Crystal record: Ag2ZnSiS2Te2 (Cm)

This crystal was modelled from Cu2ZnSiS2Te2 (Fmm2) by replacing Cu by Ag, then rearranging the S and Te atoms into a pattern of space group Cm.

Method
HSE06: hybrid DFT (VASP), gave the structure
r2SCAN: meta-GGA DFT (VASP), relaxed for itself

Computing times, on virtual CPUs of a shared AMD EPYC server
Method | k-points | One run
HSE06 (VASP) | 2×2×2 | 9.6 min on 16 CPUs
r2SCAN (VASP) | 5×5×4 | 7.6 min on 16 CPUs
One run is the wall time to compute the 16-atom cell from scratch, at fixed geometry with those k-points, plus any analysis of its bands, orbitals and charges, which differs between methods. Semilocal runs correct the energies, forces and stresses of HSE06 (VASP) for a coarse k-mesh, and a single run's time leaves them out.

Spin-orbit coupling is left out of the properties listed below, though the crystal holds Te. The formation energy's elemental references include the S8 molecule. The HSE06 k-mesh is coarse, which can put its gap about 0.05 eV off.

Structure
The crystal is monoclinic (Cm). Its primitive cell in extended XYZ format, in Å:
16
Lattice="-0.0474 4.0165 -6.2548 0.0474 4.0165 6.2548 8.0144 0 0.0619" pbc="T T T"
Si 3.951 4.016 3.377
Si 7.816 4.016 -2.77
S 2.258 4.016 4.696
S 6.027 4.016 -1.59
S 4.014 5.812 2.178
S 4.014 2.221 2.178
Te 5.897 4.016 4.99
Te 1.859 4.016 -1.353
Te 0.02 1.96 1.888
Te 0.02 6.073 1.888
Ag 2.285 6.244 0.287
Ag 5.79 2.272 0.326
Ag 2.285 1.789 0.287
Ag 5.79 5.76 0.326
Zn 4.028 4.016 -2.883
Zn 0.176 4.016 3.524

Stability
At 0 K, the machine-learned potential PET-MAD-S 1.6 finds no imaginary vibration at the zone centre.

Properties
Band gap (eV): HSE06 gives 1.43, r2SCAN gives 0.87
Formation energy (eV/atom): HSE06 gives −0.384, r2SCAN gives −0.360
Volume per atom (Å³): HSE06 gives 25.17, r2SCAN gives 24.83

In HSE06 the gap is direct in this ordered cell. SG4 typically makes a semiconductor's gap 1.2 eV too narrow. SG4 in the program VASP disagrees on the band gap, giving 0.44 eV. PBEsol in the program VASP disagrees on the band gap, giving 0.44 eV.